Relaxed structures: Ca3MgO4

One point defect at a time was put into Ca3MgO4: O vacancy (site 3 of 3); Mg vacancy; Mg interstitial. The perfect cell has 32 atoms. Its lattice was held, and the atoms relaxed.

A neutral O vacancy (site 3 of 3) in Ca3MgO4 (Pmmm), 32-atom cell, relaxed in r2SCAN:
{"group": "Fmm2", "cell": {"a": 9.4, "b": 13.136, "c": 13.214}, "sites": [["Ca", "8b", 0.25, 0.25, 0.2538], ["Ca", "8b", 0.25, 0.25, 0.4961], ["Ca", "8c", 0, 0.124, 0.6257], ["Ca", "8c", 0, 0.129, 0.1206], ["Ca", "8d", 0.2476, 0, 0.7543], ["Ca", "8d", 0.2496, 0, 0.9964], ["Mg", "8c", 0, 0.1243, 0.8736], ["Mg", "8c", 0, 0.1292, 0.3783], ["O", "4a", 0, 0, 0.4938], ["O", "4a", 0, 0, 0.7595], ["O", "4a", 0, 0, 0.99], ["O", "8c", 0, 0.2473, 0.4891], ["O", "8c", 0, 0.2482, 0.7597], ["O", "16e", 0.2429, 0.1253, 0.8754], ["O", "16e", 0.2495, 0.1253, 0.1249]]}

A neutral O vacancy (site 3 of 3) in Ca3MgO4 (Pmmm), 32-atom cell, relaxed in PBEsol:
{"group": "Fmm2", "cell": {"a": 9.358, "b": 13.092, "c": 13.152}, "sites": [["Ca", "8b", 0.25, 0.25, 0.2535], ["Ca", "8b", 0.25, 0.25, 0.4962], ["Ca", "8c", 0, 0.1241, 0.6256], ["Ca", "8c", 0, 0.1291, 0.1206], ["Ca", "8d", 0.247, 0, 0.7542], ["Ca", "8d", 0.2495, 0, 0.9967], ["Mg", "8c", 0, 0.1245, 0.8737], ["Mg", "8c", 0, 0.1284, 0.378], ["O", "4a", 0, 0, 0.4948], ["O", "4a", 0, 0, 0.7588], ["O", "4a", 0, 0, 0.9911], ["O", "8c", 0, 0.2474, 0.4899], ["O", "8c", 0, 0.2484, 0.7587], ["O", "16e", 0.2427, 0.1252, 0.8754], ["O", "16e", 0.2493, 0.1252, 0.125]]}

A neutral Mg vacancy in Ca3MgO4 (Pmmm), 32-atom cell, spin-polarized, relaxed in r2SCAN:
{"group": "Fmmm", "cell": {"a": 9.4, "b": 13.136, "c": 13.214}, "sites": [["Ca", "8c", 0, 0.25, 0.25], ["Ca", "8i", 0, 0, 0.2515], ["Ca", "32p", 0.2492, 0.1238, 0.3804], ["Mg", "4a", 0, 0, 0], ["Mg", "8h", 0, 0.2482, 0], ["O", "8d", 0.25, 0, 0.25], ["O", "8e", 0.25, 0.25, 0], ["O", "8f", 0.25, 0.25, 0.25], ["O", "8g", 0.215, 0, 0], ["O", "16m", 0, 0.1267, 0.1175], ["O", "16m", 0, 0.1386, 0.3779]]}

A neutral Mg vacancy in Ca3MgO4 (Pmmm), 32-atom cell, spin-polarized, relaxed in PBEsol:
{"group": "Fmmm", "cell": {"a": 9.358, "b": 13.092, "c": 13.152}, "sites": [["Ca", "8c", 0, 0.25, 0.25], ["Ca", "8i", 0, 0, 0.2528], ["Ca", "32p", 0.2485, 0.1236, 0.3802], ["Mg", "4a", 0, 0, 0], ["Mg", "8h", 0, 0.2499, 0], ["O", "8d", 0.25, 0, 0.25], ["O", "8e", 0.25, 0.25, 0], ["O", "8f", 0.25, 0.25, 0.25], ["O", "8g", 0.2153, 0, 0], ["O", "16m", 0, 0.1266, 0.1181], ["O", "16m", 0, 0.1378, 0.377]]}

A neutral Mg interstitial in Ca3MgO4 (Pmmm), 32-atom cell, relaxed in r2SCAN:
33
Lattice="-6.5681 4.7 0 6.5681 4.7 0 0 -4.7 -6.607" pbc="T T T"
O 3.205 -2.373 -6.571
Ca 6.459 0.027 -6.599
Ca -1.847 -2.078 -5.067
Ca 1.72 2.144 -5.052
O 4.417 0.054 -4.95
O 1.479 -0.119 -4.884
O -1.567 0.155 -4.857
Ca -5.077 2.241 -4.911
Ca -1.63 2.471 -4.923
O -4.328 -0.311 -4.791
Mg 0.876 4.126 -3.464
Mg 2.921 -0.122 -3.444
Mg -0.067 0.015 -3.364
Mg -3.057 0.279 -3.358
Mg -1.166 5.453 -3.441
O -0.281 -2.051 -3.309
O 3.361 1.937 -3.289
O 0.147 2.182 -3.331
O -3.345 2.37 -3.343
O 1.553 -0.083 -1.791
O -1.697 0.102 -1.808
Ca -1.63 2.439 -1.765
O 1.773 4.578 -1.806
Ca 1.514 7.011 -1.779
Ca 1.681 2.19 -1.663
O -1.698 4.767 -1.667
Ca 4.805 2.519 -1.59
O -3.342 2.338 -0.177
Ca -3.317 4.712 -0.106
Ca -0.033 4.709 -0.062
Ca 3.187 4.691 -0.101
O -0.067 2.345 -0.039
O -0.023 7.082 -0.026

A neutral Mg interstitial in Ca3MgO4 (Pmmm), 32-atom cell, relaxed in PBEsol:
33
Lattice="-6.546 4.679 0 6.546 4.679 0 0 -4.679 -6.576" pbc="T T T"
Ca 6.448 0.025 -6.567
O 3.197 -2.36 -6.54
Ca -1.829 -2.074 -5.055
Ca 1.713 2.138 -5.031
O 1.479 -0.117 -4.875
O 4.426 0.054 -4.937
Ca -5.053 2.238 -4.894
Ca -1.63 2.45 -4.902
O -4.351 -0.292 -4.791
O -1.572 0.147 -4.848
Mg 2.915 -0.127 -3.418
Mg 0.852 4.107 -3.44
Mg -1.161 5.435 -3.413
O -0.273 -2.045 -3.295
Mg -0.068 0.017 -3.344
Mg -3.064 0.254 -3.336
O 3.352 1.95 -3.28
O 0.142 2.165 -3.316
O -3.335 2.361 -3.327
O 1.549 -0.084 -1.772
O -1.684 0.103 -1.784
Ca -1.627 2.426 -1.756
O 1.783 4.552 -1.795
Ca 1.512 6.978 -1.768
Ca 1.678 2.181 -1.654
Ca 4.791 2.515 -1.577
O -1.705 4.745 -1.648
O -3.33 2.328 -0.175
Ca -3.31 4.693 -0.103
Ca -0.035 4.689 -0.065
Ca 3.183 4.673 -0.095
O -0.06 2.333 -0.042
O -0.022 7.049 -0.025
